Relaxed structures: Ca2MgO3

Films of Ca2MgO3 with (11-20) faces were cut to different thicknesses. Each has the bulk's composition, and bare surfaces. Indices refer to the conventional cell of the ordered crystal (P-3m1). The in-plane lattice was held at the bulk's, and all atoms relaxed.

Ca2MgO3 (P-3m1), relaxed in HSE06:
{"group": "P-3m1", "cell": {"a": 3.258, "c": 7.996}, "sites": [["Ca", "2d", "1/3", "2/3", 0.677], ["Mg", "1a", 0, 0, 0], ["O", "1b", 0, 0, 0.5], ["O", "2d", "1/3", "2/3", 0.1466]]}

Ca2MgO3 (P-3m1), relaxed in r2SCAN+D3(BJ):
{"group": "P-3m1", "cell": {"a": 3.242, "c": 7.965}, "sites": [["Ca", "2d", "1/3", "2/3", 0.6771], ["Mg", "1a", 0, 0, 0], ["O", "1b", 0, 0, 0.5], ["O", "2d", "1/3", "2/3", 0.1461]]}

The (11-20) surface of Ca2MgO3 (P-3m1), 4.9 Å film, relaxed in HSE06:
18
Lattice="7.9959 0 0 0 5.6434 0 0 0 16.2483" pbc="T T F"
Ca 2.53 0.912 6.474
O 3.998 2.822 6.48
Ca 5.466 4.732 6.474
O 6.92 1.104 6.629
O 1.076 4.539 6.629
Mg 0 2.822 6.819
Mg 0 0 8.124
O 3.998 0 8.124
O 1.288 1.811 8.124
Ca 5.344 1.908 8.124
Ca 2.652 3.736 8.124
O 6.708 3.832 8.124
Mg 0 2.822 9.43
O 6.92 1.104 9.619
O 1.076 4.539 9.619
Ca 2.53 0.912 9.775
O 3.998 2.822 9.769
Ca 5.466 4.732 9.775

The (11-20) surface of Ca2MgO3 (P-3m1), 4.9 Å film, relaxed in PBEsol:
18
Lattice="7.961 0 0 0 5.6263 0 0 0 16.2483" pbc="T T F"
Ca 2.528 0.908 6.481
O 3.98 2.813 6.495
Ca 5.433 4.718 6.481
O 6.877 1.091 6.63
O 1.084 4.536 6.63
Mg 0 2.813 6.804
Mg 0 0 8.124
O 3.98 0 8.124
O 1.292 1.8 8.124
Ca 5.32 1.902 8.124
Ca 2.641 3.724 8.124
O 6.669 3.826 8.124
Mg 0 2.813 9.445
O 6.877 1.091 9.618
O 1.084 4.536 9.618
Ca 2.528 0.908 9.767
O 3.98 2.813 9.753
Ca 5.433 4.718 9.767

The (11-20) surface of Ca2MgO3 (P-3m1), 4.9 Å film, relaxed in r2SCAN:
18
Lattice="7.9985 0 0 0 5.6419 0 0 0 16.2483" pbc="T T F"
Ca 2.529 0.905 6.469
O 3.999 2.821 6.482
Ca 5.469 4.737 6.469
O 6.92 1.1 6.632
O 1.078 4.542 6.632
Mg 0 2.821 6.813
Mg 0 0 8.124
O 3.999 0 8.124
O 1.285 1.808 8.124
Ca 5.343 1.91 8.124
Ca 2.656 3.732 8.124
O 6.713 3.834 8.124
Mg 0 2.821 9.435
O 6.92 1.1 9.616
O 1.078 4.542 9.616
Ca 2.529 0.905 9.779
O 3.999 2.821 9.766
Ca 5.469 4.737 9.779

The (11-20) surface of Ca2MgO3 (P-3m1), 4.9 Å film, relaxed in r2SCAN+D3(BJ):
18
Lattice="7.9647 0 0 0 5.6137 0 0 0 16.2483" pbc="T T F"
Ca 2.515 0.893 6.464
O 3.982 2.807 6.476
Ca 5.45 4.721 6.464
O 6.888 1.093 6.629
O 1.077 4.521 6.629
Mg 0 2.807 6.813
Mg 0 0 8.124
O 3.982 0 8.124
O 1.278 1.795 8.124
Ca 5.317 1.904 8.124
Ca 2.647 3.71 8.124
O 6.687 3.818 8.124
Mg 0 2.807 9.435
O 6.888 1.093 9.62
O 1.077 4.521 9.62
Ca 2.515 0.893 9.784
O 3.982 2.807 9.772
Ca 5.45 4.721 9.784

The (11-20) surface of Ca2MgO3 (P-3m1), 6.5 Å film, relaxed in HSE06:
24
Lattice="7.9959 0 0 0 5.6434 0 0 0 17.8725" pbc="T T F"
Ca 2.568 0.949 6.434
Ca 5.428 4.695 6.434
O 3.998 2.822 6.5
O 6.888 1.116 6.631
O 1.108 4.527 6.631
Mg 0 2.822 6.977
Mg 0 0 7.846
O 3.998 0 7.893
Ca 5.363 1.9 8.035
Ca 2.633 3.744 8.035
O 1.282 1.762 8.053
O 6.714 3.882 8.053
Ca 2.633 0.922 9.838
O 6.714 1.06 9.819
O 1.282 4.583 9.819
Ca 5.363 4.722 9.838
Mg 0 2.822 10.026
O 3.998 2.822 9.979
Mg 0 0 10.896
O 1.108 1.705 11.241
O 6.888 3.938 11.241
O 3.998 0 11.373
Ca 5.428 1.873 11.439
Ca 2.568 3.77 11.439

The (11-20) surface of Ca2MgO3 (P-3m1), 6.5 Å film, relaxed in PBEsol:
24
Lattice="7.961 0 0 0 5.6263 0 0 0 17.8725" pbc="T T F"
Ca 2.551 0.939 6.451
O 3.98 2.813 6.519
Ca 5.41 4.688 6.451
O 6.847 1.098 6.643
O 1.114 4.528 6.643
Mg 0 2.813 6.955
Mg 0 0 7.899
O 3.98 0 7.898
Ca 5.334 1.893 8.038
Ca 2.627 3.733 8.038
O 1.278 1.769 8.069
O 6.683 3.858 8.069
Ca 2.627 0.92 9.834
O 6.683 1.044 9.803
O 1.278 4.582 9.803
Ca 5.334 4.706 9.834
Mg 0 2.813 9.974
O 3.98 2.813 9.975
Mg 0 0 10.917
O 1.114 1.715 11.229
O 6.847 3.912 11.229
O 3.98 0 11.353
Ca 5.41 1.874 11.421
Ca 2.551 3.752 11.421

The (11-20) surface of Ca2MgO3 (P-3m1), 6.5 Å film, relaxed in r2SCAN:
24
Lattice="7.9985 0 0 0 5.6419 0 0 0 17.8725" pbc="T T F"
Ca 2.556 0.938 6.435
Ca 5.443 4.704 6.435
O 3.999 2.821 6.499
O 6.892 1.108 6.641
O 1.107 4.534 6.641
Mg 0 2.821 6.968
Mg 0 0 7.884
O 3.999 0 7.9
Ca 5.359 1.902 8.037
Ca 2.639 3.739 8.037
O 1.276 1.77 8.067
O 6.723 3.872 8.067
Ca 2.639 0.918 9.836
O 6.723 1.051 9.806
O 1.276 4.591 9.806
Ca 5.359 4.723 9.836
Mg 0 2.821 9.988
O 3.999 2.821 9.973
Mg 0 0 10.904
O 1.107 1.713 11.231
O 6.892 3.929 11.231
O 3.999 0 11.373
Ca 5.443 1.883 11.438
Ca 2.556 3.759 11.438

The (11-20) surface of Ca2MgO3 (P-3m1), 6.5 Å film, relaxed in r2SCAN+D3(BJ):
24
Lattice="7.9647 0 0 0 5.6137 0 0 0 17.8725" pbc="T T F"
Ca 2.535 0.925 6.434
Ca 5.429 4.689 6.434
O 3.982 2.807 6.493
O 6.863 1.099 6.642
O 1.101 4.515 6.642
Mg 0 2.807 6.966
Mg 0 0 7.907
O 3.982 0 7.905
Ca 5.334 1.896 8.039
Ca 2.631 3.718 8.039
O 1.266 1.763 8.078
O 6.698 3.851 8.078
Ca 2.631 0.911 9.834
O 6.698 1.044 9.795
O 1.266 4.57 9.795
Ca 5.334 4.703 9.834
Mg 0 2.807 9.965
O 3.982 2.807 9.968
Mg 0 0 10.906
O 1.101 1.708 11.231
O 6.863 3.906 11.231
O 3.982 0 11.38
Ca 5.429 1.882 11.438
Ca 2.535 3.732 11.438

The (11-20) surface of Ca2MgO3 (P-3m1), 8.1 Å film, relaxed in HSE06:
30
Lattice="7.9959 0 0 0 5.6434 0 0 0 19.4967" pbc="T T F"
Ca 2.492 0.909 6.443
O 3.998 2.822 6.446
Ca 5.504 4.734 6.443
O 6.929 1.082 6.662
O 1.067 4.561 6.662
Mg 0 2.822 6.941
O 3.998 0 7.923
Ca 5.348 1.903 8.015
Ca 2.647 3.741 8.015
Mg 0 0 8.11
O 1.262 1.833 8.13
O 6.734 3.811 8.13
Ca 2.601 0.909 9.748
O 6.833 0.982 9.748
Mg 0 2.822 9.748
O 3.998 2.822 9.748
O 1.163 4.662 9.748
Ca 5.395 4.734 9.748
Mg 0 0 11.386
O 1.262 1.833 11.367
O 6.734 3.811 11.367
Ca 5.348 1.903 11.482
Ca 2.647 3.741 11.482
O 3.998 0 11.574
Mg 0 2.822 12.555
O 6.929 1.082 12.835
O 1.067 4.561 12.835
Ca 2.492 0.909 13.053
O 3.998 2.822 13.051
Ca 5.504 4.734 13.053

The (11-20) surface of Ca2MgO3 (P-3m1), 8.1 Å film, relaxed in PBEsol:
30
Lattice="7.961 0 0 0 5.6263 0 0 0 19.4967" pbc="T T F"
Ca 2.49 0.907 6.458
O 3.98 2.813 6.473
Ca 5.471 4.719 6.458
O 6.886 1.071 6.665
O 1.075 4.555 6.665
Mg 0 2.813 6.923
O 3.98 0 7.935
Ca 5.325 1.897 8.026
Ca 2.636 3.73 8.026
Mg 0 0 8.117
O 1.264 1.824 8.133
O 6.697 3.803 8.133
Ca 2.596 0.907 9.748
O 6.797 0.977 9.748
Mg 0 2.813 9.748
O 3.98 2.813 9.748
O 1.164 4.65 9.748
Ca 5.365 4.72 9.748
Mg 0 0 11.38
O 1.264 1.824 11.364
O 6.697 3.803 11.364
Ca 5.325 1.897 11.471
Ca 2.636 3.73 11.471
O 3.98 0 11.562
Mg 0 2.813 12.573
O 6.886 1.071 12.832
O 1.075 4.555 12.832
Ca 2.49 0.907 13.039
O 3.98 2.813 13.024
Ca 5.471 4.719 13.039

The (11-20) surface of Ca2MgO3 (P-3m1), 8.1 Å film, relaxed in r2SCAN:
30
Lattice="7.9985 0 0 0 5.6419 0 0 0 19.4967" pbc="T T F"
Ca 2.49 0.906 6.439
Ca 5.509 4.736 6.439
O 3.999 2.821 6.451
O 6.931 1.08 6.664
O 1.067 4.562 6.664
Mg 0 2.821 6.934
O 3.999 0 7.927
Ca 5.35 1.903 8.019
Ca 2.648 3.738 8.019
Mg 0 0 8.117
O 1.259 1.831 8.133
O 6.739 3.811 8.133
Ca 2.607 0.906 9.748
O 6.835 0.979 9.748
Mg 0 2.821 9.748
O 3.999 2.821 9.748
O 1.163 4.662 9.748
Ca 5.392 4.735 9.748
Mg 0 0 11.379
O 1.259 1.831 11.363
O 6.739 3.811 11.363
Ca 5.35 1.903 11.478
Ca 2.648 3.738 11.478
O 3.999 0 11.569
Mg 0 2.821 12.562
O 6.931 1.08 12.833
O 1.067 4.562 12.833
O 3.999 2.821 13.046
Ca 2.49 0.906 13.057
Ca 5.509 4.736 13.057

The (11-20) surface of Ca2MgO3 (P-3m1), 8.1 Å film, relaxed in r2SCAN+D3(BJ):
30
Lattice="7.9647 0 0 0 5.6137 0 0 0 19.4967" pbc="T T F"
Ca 2.475 0.898 6.439
O 3.982 2.807 6.45
Ca 5.489 4.716 6.439
O 6.902 1.075 6.663
O 1.063 4.539 6.663
Mg 0 2.807 6.937
O 3.982 0 7.932
Ca 5.327 1.896 8.023
Ca 2.638 3.718 8.023
Mg 0 0 8.125
O 1.252 1.819 8.139
O 6.713 3.795 8.139
Ca 2.598 0.898 9.748
O 6.806 0.977 9.748
Mg 0 2.807 9.748
O 3.982 2.807 9.748
O 1.158 4.637 9.748
Ca 5.367 4.715 9.748
Mg 0 0 11.372
O 1.252 1.819 11.358
O 6.713 3.795 11.358
Ca 5.327 1.896 11.473
Ca 2.638 3.718 11.473
O 3.982 0 11.564
Mg 0 2.807 12.56
O 6.902 1.075 12.834
O 1.063 4.539 12.834
O 3.982 2.807 13.047
Ca 2.475 0.898 13.058
Ca 5.489 4.716 13.058

The (11-20) surface of Ca2MgO3 (P-3m1), 9.7 Å film, relaxed in HSE06:
36
Lattice="7.9959 0 0 0 5.6434 0 0 0 21.1209" pbc="T T F"
Ca 2.505 0.915 6.415
O 3.998 2.822 6.432
Ca 5.491 4.728 6.415
O 6.921 1.086 6.657
O 1.074 4.557 6.657
Mg 0 2.822 6.976
O 3.998 0 7.878
Mg 0 0 8.035
Ca 5.346 1.903 7.987
Ca 2.65 3.74 7.987
O 1.284 1.808 8.088
O 6.712 3.836 8.088
Ca 2.6 0.919 9.742
Ca 5.396 4.724 9.742
O 6.822 0.983 9.779
O 3.998 2.822 9.775
O 1.174 4.661 9.779
Mg 0 2.822 9.937
Mg 0 0 11.184
O 3.998 0 11.346
O 1.174 1.839 11.342
O 6.822 3.804 11.342
Ca 5.396 1.903 11.379
Ca 2.6 3.741 11.379
O 6.712 1.014 13.033
O 1.284 4.629 13.033
Ca 2.65 0.918 13.134
Mg 0 2.822 13.086
Ca 5.346 4.725 13.134
O 3.998 2.822 13.243
Mg 0 0 14.144
O 1.074 1.735 14.463
O 6.921 3.908 14.463
O 3.998 0 14.689
Ca 5.491 1.906 14.706
Ca 2.505 3.737 14.706

The (11-20) surface of Ca2MgO3 (P-3m1), 9.7 Å film, relaxed in PBEsol:
36
Lattice="7.961 0 0 0 5.6263 0 0 0 21.1209" pbc="T T F"
Ca 2.498 0.912 6.439
Ca 5.463 4.715 6.439
O 3.98 2.813 6.466
O 6.878 1.073 6.666
O 1.083 4.553 6.666
Mg 0 2.813 6.957
O 3.98 0 7.895
Ca 5.322 1.895 8.003
Ca 2.639 3.731 8.003
Mg 0 0 8.064
O 1.279 1.807 8.102
O 6.682 3.82 8.102
Ca 2.591 0.918 9.749
Ca 5.37 4.708 9.749
O 6.785 0.975 9.778
O 3.98 2.813 9.782
O 1.176 4.651 9.778
Mg 0 2.813 9.908
Mg 0 0 11.213
O 3.98 0 11.339
O 1.176 1.838 11.343
O 6.785 3.788 11.343
Ca 5.37 1.895 11.372
Ca 2.591 3.731 11.372
O 6.682 1.007 13.019
O 1.279 4.62 13.019
Ca 2.639 0.918 13.117
Mg 0 2.813 13.057
Ca 5.322 4.709 13.117
O 3.98 2.813 13.226
Mg 0 0 14.164
O 1.083 1.74 14.455
O 6.878 3.886 14.455
O 3.98 0 14.655
Ca 5.463 1.902 14.682
Ca 2.498 3.725 14.682

The (11-20) surface of Ca2MgO3 (P-3m1), 9.7 Å film, relaxed in r2SCAN:
36
Lattice="7.9985 0 0 0 5.6419 0 0 0 21.1209" pbc="T T F"
Ca 2.499 0.911 6.416
O 3.999 2.821 6.439
Ca 5.499 4.731 6.416
O 6.924 1.083 6.662
O 1.074 4.559 6.662
Mg 0 2.821 6.968
O 3.999 0 7.886
Ca 5.347 1.903 7.993
Ca 2.652 3.739 7.993
Mg 0 0 8.055
O 1.277 1.811 8.097
O 6.721 3.831 8.097
Ca 2.602 0.917 9.743
Ca 5.397 4.725 9.743
O 6.826 0.979 9.776
O 3.999 2.821 9.774
O 1.173 4.663 9.776
Mg 0 2.821 9.919
Mg 0 0 11.202
O 3.999 0 11.346
O 1.173 1.842 11.345
O 6.826 3.8 11.345
Ca 5.397 1.904 11.377
Ca 2.602 3.738 11.377
O 6.721 1.01 13.024
O 1.277 4.632 13.024
Ca 2.652 0.918 13.128
Mg 0 2.821 13.066
Ca 5.347 4.724 13.128
O 3.999 2.821 13.235
Mg 0 0 14.153
O 1.074 1.738 14.459
O 6.924 3.904 14.459
O 3.999 0 14.682
Ca 5.499 1.91 14.705
Ca 2.499 3.732 14.705

The (11-20) surface of Ca2MgO3 (P-3m1), 9.7 Å film, relaxed in r2SCAN+D3(BJ):
36
Lattice="7.9647 0 0 0 5.6137 0 0 0 21.1209" pbc="T T F"
Ca 2.484 0.903 6.422
O 3.982 2.807 6.443
Ca 5.481 4.711 6.422
O 6.895 1.076 6.665
O 1.069 4.538 6.665
Mg 0 2.807 6.971
O 3.982 0 7.898
Ca 5.324 1.895 8.003
Ca 2.641 3.719 8.003
Mg 0 0 8.073
O 1.267 1.802 8.11
O 6.697 3.812 8.11
Ca 2.591 0.91 9.746
Ca 5.374 4.703 9.746
O 6.798 0.975 9.775
O 3.982 2.807 9.775
O 1.167 4.639 9.775
Mg 0 2.807 9.911
Mg 0 0 11.21
O 3.982 0 11.346
O 1.167 1.832 11.346
O 6.798 3.782 11.346
Ca 5.374 1.897 11.375
Ca 2.591 3.717 11.375
O 6.697 1.005 13.01
Mg 0 2.807 13.048
O 1.267 4.609 13.01
Ca 2.641 0.912 13.118
Ca 5.324 4.701 13.118
O 3.982 2.807 13.223
Mg 0 0 14.149
O 1.069 1.731 14.455
O 6.895 3.883 14.455
O 3.982 0 14.678
Ca 5.481 1.904 14.699
Ca 2.484 3.709 14.699
